Computed properties of MgCdCl2 (R-3m)

MgCdCl2 was derived from MgHgCl2 (R-3m) by replacing Hg by Cd.

We optimised the atoms and lattice with plane-wave r2SCAN+rVV10 in our DFT code, keeping the symmetry. For comparison we relaxed it with rVV10 (VASP).

Computing times, on virtual CPUs of a shared AMD EPYC server
Method | k-points | One run
r2SCAN+rVV10 (our DFT code) | 8×8×8 | 30 s on 1 CPU
r2SCAN+rVV10 (VASP) | 8×8×8 | not given
rVV10 (VASP) | 8×8×8 | not given
MGGAC (VASP) | 8×8×8 | not given
r2SCAN+rVV10+SOC (our DFT code) | 8×8×8 | 81 s on 2 CPUs
HISS+SOC (our DFT code) | 4×4×4 | 2.5 min on 2 CPUs
HSE06 (VASP) | 4×4×4 | not given
One run is the wall time to compute the 4-atom cell from scratch, at fixed geometry with those k-points, plus any analysis of its bands, orbitals and charges, which differs between methods. Semilocal runs correct the energies, forces and stresses of HISS+SOC (our DFT code) and HSE06 (VASP) for a coarse k-mesh, and a single run's time leaves them out.

A machine-learned potential finds that this structure, once disturbed, distorts and gains at least 20 meV per atom.

{"space_group": "R-3m (No. 166, hexagonal axes)", "abc_angstrom": [3.547, 3.547, 29.814], "angles": [90, 90, 120], "sites": [["Mg", "3a", 0, 0, 0], ["Cl", "6c", 0, 0, 0.3801], ["Cd", "3b", 0, 0, 0.5]]}

Mg has 6 Cl at 2.48 Å.

Method | Band gap (eV) | Formation energy (eV/atom) | Volume per atom (Å³) | Highest TO phonon at Γ (cm⁻¹)
r2SCAN+rVV10 | 0.00 | −1.453 | 27.07 | n/a
rVV10 | 0.15 | −1.426 | 27.61 | 366

It has no band gap in r2SCAN+rVV10. It has none in HISS+SOC or HSE06 either.

At 0 K, rVV10 finds it unstable, with imaginary vibration at the zone centre (down to 25i cm⁻¹).